Relaxed structures: CrTe3Se8

In CrTe3Se8, every Te atom was replaced by Ti, Zr or Hf. Each began in the structure of CrTe3Se8, and the atoms and the lattice relaxed within its symmetry.

CrTe3Se8 (P-3m1), spin-polarized, relaxed in r2SCAN+rVV10 (VASP):
{"group": "P-3m1", "cell": {"a": 7.695, "c": 6.028}, "sites": [["Cr", "1a", 0, 0, 0], ["Se", "2d", "1/3", "2/3", 0.7181], ["Se", "6i", 0.1528, 0.3056, 0.2557], ["Te", "3e", 0, 0.5, 0]]}

Ti3CrSe8 (P-3m1), spin-polarized, relaxed in rev-vdW-DF2 (VASP):
{"group": "P-3m1", "cell": {"a": 6.978, "c": 6.0}, "sites": [["Cr", "1a", 0, 0, 0], ["Se", "2d", "1/3", "2/3", 0.7378], ["Se", "6i", 0.1645, 0.329, 0.2559], ["Ti", "3e", 0, 0.5, 0]]}

Zr3CrSe8 (P-3m1), spin-polarized, relaxed in rev-vdW-DF2 (VASP):
{"group": "P-3m1", "cell": {"a": 7.357, "c": 6.07}, "sites": [["Cr", "1a", 0, 0, 0], ["Se", "2d", "1/3", "2/3", 0.7281], ["Se", "6i", 0.1588, 0.3177, 0.2577], ["Zr", "3e", 0, 0.5, 0]]}

Hf3CrSe8 (P-3m1), spin-polarized, relaxed in rev-vdW-DF2 (VASP):
{"group": "P-3m1", "cell": {"a": 7.312, "c": 6.098}, "sites": [["Cr", "1a", 0, 0, 0], ["Hf", "3e", 0, 0.5, 0], ["Se", "2d", "1/3", "2/3", 0.7322], ["Se", "6i", 0.1602, 0.3205, 0.255]]}
